Computed properties of CaNi4SiP2 (P4/mmm)

This crystal was built from CaNi4AsP2 (P4/mmm) by replacing As by Si.

Method
Our DFT code relaxed the cell in r2SCAN, with our DFT code's soft PAW datasets, plane waves to 500 eV, Gaussian smearing of 0.1 eV. A copy was also relaxed with the hybrid HSE06 (our DFT code) and PBEsol (our DFT code).

Computing times, on virtual CPUs of a shared AMD EPYC server
Method | k-points | One run
r2SCAN (our DFT code) | 10×10×5 | 40 s on 1 CPU
PBEsol (our DFT code) | 10×10×5 | 31 s on 1 CPU
MS-B86bl (VASP) | 10×10×5 | not given
HSE06 (our DFT code) | 8×8×4 | 38 s on 4 CPUs
PBEsol+DMFT (w2dynamics) | 12×12×6 | not given
One run is the wall time to compute the 8-atom cell from scratch, at fixed geometry with those k-points, plus any analysis of its bands, orbitals and charges, which differs between methods. DMFT's k-points and times are for primitive cells, which can have fewer atoms, and one run covers its bands and all the iterations of its loop.

The properties listed below are for a state with no moment on Ni. The formation energy's elemental references include orthorhombic P. The resistivity is only the part that phonons cause in a perfect, ordered crystal, by the Boltzmann equation with harmonic phonons and no thermal expansion. In tests, half of 74 compounds measured 1.1 to 2 times r2SCAN's value, or 1.2 to 2.1 times PBEsol's, in part from their defects. A quarter measured more, carbides often several times as much, and a few about a third less than was computed. The mean over directions is the inverse of the mean conductivity, and is near a polycrystal's value. HSE06 tends to make a metal's bands too wide and its moments too large, so a GGA is often nearer to measurement.

Structure
{"space_group": "P4/mmm (No. 123)", "abc_angstrom": [3.843, 3.843, 7.226], "angles": [90, 90, 90], "sites": [["P", "2h", 0.5, 0.5, 0.1619], ["Ca", "1a", 0, 0, 0], ["Ni", "4i", 0, 0.5, 0.3201], ["Si", "1b", 0, 0, 0.5]]}

Stability
At 0 K, r2SCAN finds no imaginary vibration in a supercell of 144 atoms.

Properties
Method | Formation energy (eV/atom) | Volume per atom (Å³) | Resistivity from phonons at 300 K (mean over directions), in μΩ cm | Bulk modulus (GPa)
r2SCAN | −0.723 | 13.34 | 19.6 | n/a
HSE06 | −0.686 | 13.27 | n/a | 150
PBEsol | −0.757 | 13.15 | 17.6 | 150

It has no band gap in r2SCAN, and the states at the Fermi level are mainly Ni d. It has none in HSE06 either. Dynamical mean-field theory (PBEsol+DMFT in w2dynamics; U = 8.5 eV and J = 0.93 eV on Ni d; a static U of 2 eV on P p) describes the paramagnet at 600 K. Such results depend on U and J, and some true Mott insulators stay metals. The paramagnet is a Fermi liquid. It has a mass enhancement of 1.3 and no large unscreened d moment.